Computed properties of HfZrNb2S8 (C2/m)

HfZrNb2S8 was derived from HfZrSn2S8 (C2/m; itself made from SnS2 by substitution) by replacing Sn by Nb.

r2SCAN: meta-GGA DFT (VASP), gave the structure
PBE: plane-wave DFT (VASP), relaxed for itself
PET-OMAD-S: machine-learned potential, relaxed for itself

Computing times, on virtual CPUs of a shared server
Method | k-points | One run
r2SCAN (VASP) | 6×6×6 | not given
r2SCAN (GPAW) | 6×6×6 | 10 min on 8 CPUs
PBE (VASP) | 6×6×6 | not given
r2SCAN+rVV10 (VASP) | 6×6×6 | not given
PET-OMAD-S | n/a | under 1 s on 1 CPU
One run is the wall time to compute the 12-atom cell from scratch, at fixed geometry with those k-points, plus any analysis of its bands, orbitals and charges, which differs between methods.

The density of states is a broadened average over interpolated bands, and can be 20% or more from the value at the Fermi level itself. The formation energy's elemental references include the S8 molecule.

The crystal is monoclinic (C2/m). Its primitive cell in POSCAR format:
HfZrNb2S8
1.0
-3.4689 -3.6505 5.0706
3.4689 -3.6505 5.0706
0 7.3647 -0.0017
S Zr Nb Hf
8 1 2 1
Direct
0.2484 0.2484 0.24
0.7488 0.2417 0.2423
0.2417 0.7488 0.2423
0.2509 0.2509 0.7588
0.7516 0.7516 0.76
0.2512 0.7583 0.7577
0.7583 0.2512 0.7577
0.7491 0.7491 0.2412
0.5 0.5 0.5
0 0.5 0
0.5 0 0
0.5 0.5 0

Property | Method and value
Formation energy (eV/atom) | r2SCAN gives −1.465, PBE gives −1.251, PET-OMAD-S gives −1.300
Volume per atom (Å³) | r2SCAN gives 21.59, PBE gives 21.65, PET-OMAD-S gives 20.22
Bulk modulus (GPa) | PET-OMAD-S gives 48
Density of states within 0.4 eV of E_F (states/eV per atom) | r2SCAN gives 0.37, PBE gives 0.39

It has no band gap in r2SCAN, and the states at the Fermi level are mainly Nb d.

At 0 K, PET-OMAD-S finds no imaginary vibration at the zone centre.